Relaxed structures: Hf5ZrMnZn5

In Hf5ZrMnZn5, every Zn atom was replaced by Mg or Cd. Each began in the structure of Hf5ZrMnZn5, and the atoms and the lattice relaxed within its symmetry.

Hf5ZrMnMg5 (Imm2), relaxed in PBEsol:
{"group": "Imm2", "cell": {"a": 4.806, "b": 14.233, "c": 7.039}, "sites": [["Hf", "2a", 0, 0, 0.2161], ["Hf", "4d", 0, 0.3524, 0.7212], ["Hf", "4d", 0, 0.3543, 0.2816], ["Mg", "2b", 0, 0.5, 0.9969], ["Mg", "4d", 0, 0.1668, 0.4991], ["Mg", "4d", 0, 0.1893, 0.0013], ["Mn", "2b", 0, 0.5, 0.5063], ["Zr", "2a", 0, 0, 0.7742]]}

Hf5ZrMnCd5 (Imm2), relaxed in PBEsol:
{"group": "Imm2", "cell": {"a": 4.772, "b": 14.164, "c": 6.979}, "sites": [["Cd", "2b", 0, 0.5, 0.9936], ["Cd", "4d", 0, 0.1652, 0.4977], ["Cd", "4d", 0, 0.1894, 0.002], ["Hf", "2a", 0, 0, 0.2189], ["Hf", "4d", 0, 0.348, 0.7252], ["Hf", "4d", 0, 0.3519, 0.2768], ["Mn", "2b", 0, 0.5, 0.5092], ["Zr", "2a", 0, 0, 0.7748]]}

Hf5ZrMnMg5 (Imm2), held on the lattice of Hf5ZrMnZn5, relaxed in r2SCAN:
{"group": "Imm2", "cell": {"a": 4.623, "b": 13.818, "c": 6.546}, "sites": [["Hf", "2a", 0, 0, 0.2296], ["Hf", "4d", 0, 0.3439, 0.2642], ["Hf", "4d", 0, 0.3442, 0.7375], ["Mg", "2b", 0, 0.5, 0.9986], ["Mg", "4d", 0, 0.1679, 0.4997], ["Mg", "4d", 0, 0.178, 0.0006], ["Mn", "2b", 0, 0.5, 0.5035], ["Zr", "2a", 0, 0, 0.7642]]}

Hf5ZrMnMg5 (Imm2), held on the lattice of Hf5ZrMnZn5, relaxed in PBEsol:
{"group": "Imm2", "cell": {"a": 4.587, "b": 13.701, "c": 6.507}, "sites": [["Hf", "2a", 0, 0, 0.7709], ["Hf", "4d", 0, 0.3455, 0.7341], ["Hf", "4d", 0, 0.3455, 0.2645], ["Mg", "2b", 0, 0.5, 0.0012], ["Mg", "4d", 0, 0.168, 0.5003], ["Mg", "4d", 0, 0.18, 0.9995], ["Mn", "2b", 0, 0.5, 0.4968], ["Zr", "2a", 0, 0, 0.2345]]}
